MoSnS2Te2 (C2)

This crystal was modelled from WSnS2Te2 (C2; itself made from SnS2 by substitution) by replacing W by Mo.

We optimised the atoms and lattice with plane-wave HSE06 in our DFT code, keeping the symmetry. We then ran TM (VASP) on the result. For comparison we relaxed it with r2SCAN (our DFT code) and the machine-learned potential PET-OMat-S.

Computing times, on virtual CPUs of a shared AMD EPYC server
Method | k-points | One run
HSE06 (our DFT code) | 5×5×6 | 1.7 min on 4 CPUs
HSE06 (VASP) | 2×2×3 | not given
r2SCAN (our DFT code) | 5×5×6 | 81 s on 1 CPU
GLLB-SC (GPAW) | 5×5×6 | not given
TM (VASP) | 5×5×6 | not given
B3LYP (our DFT code) | 3×3×3 | 69 s on 1 CPU
PET-OMat-S | n/a | under 1 s on 1 CPU
PBEsol+DMFT (w2dynamics) | 6×6×6 | not given
One run is the wall time to compute the 6-atom cell from scratch, at fixed geometry with those k-points, plus any analysis of its bands, orbitals and charges, which differs between methods. Semilocal runs correct the energies, forces and stresses of HSE06 (VASP) for a coarse k-mesh, and a single run's time leaves them out. DMFT's k-points and times are for primitive cells, which can have fewer atoms, and one run covers its bands and all the iterations of its loop.

Spin-orbit coupling is left out of the properties listed below, though the crystal holds Te. The formation energy's elemental references include the S8 molecule. TM is Tao and Mo's meta-GGA, which comes from an expansion of the density matrix. TM typically makes a semiconductor's gap 1.0 eV too narrow.

The crystal is monoclinic (C2). Its primitive cell in extended XYZ format, in Å:
6
Lattice="5.2176 -5.3196 0.162 5.2176 5.3196 0.162 -5.0634 0 4.3049" pbc="T T T"
S 2.961 0.986 4.099
S 2.411 0.986 0.53
Sn 5.218 -3.299 0.162
Te 5.765 -1.761 2.575
Te -0.393 -1.761 2.054
Mo 2.686 2.188 2.314

Sn has 2 S at 2.68 and 2 Te at 2.91 Å.

Band gap (eV): HSE06 gives 1.26, r2SCAN gives 0.87, TM gives 0.97
Formation energy (eV/atom): HSE06 gives −0.193, r2SCAN gives −0.250, PET-OMat-S gives −0.196
Volume per atom (Å³): HSE06 gives 41.28, r2SCAN gives 37.44, PET-OMat-S gives 38.42
Harmonic-mean hole mass (m_e): r2SCAN gives 0.36
Highest TO phonon at Γ (cm⁻¹): PET-OMat-S gives 455

In HSE06 the gap is indirect. PBEsol in our DFT code disagrees on the volume per atom, giving 33.86 Å³. The hybrid B3LYP in our DFT code disagrees on the band gap, giving 1.58 eV. Dynamical mean-field theory (PBEsol+DMFT in w2dynamics; U = 3.2 eV and J = 0.53 eV on Mo d; a static U of 3 eV on S p and 2 eV on Te p) describes the paramagnet at 600 K. Such results depend on U and J, and a gap is typically 0.6 eV off. The paramagnet is an insulator, whose states are 23% Mo d just below the gap and 53% just above. It has a gap of about 0.9 eV and no large unscreened d moment.

At 0 K, PBEsol in our DFT code finds it unstable against strain.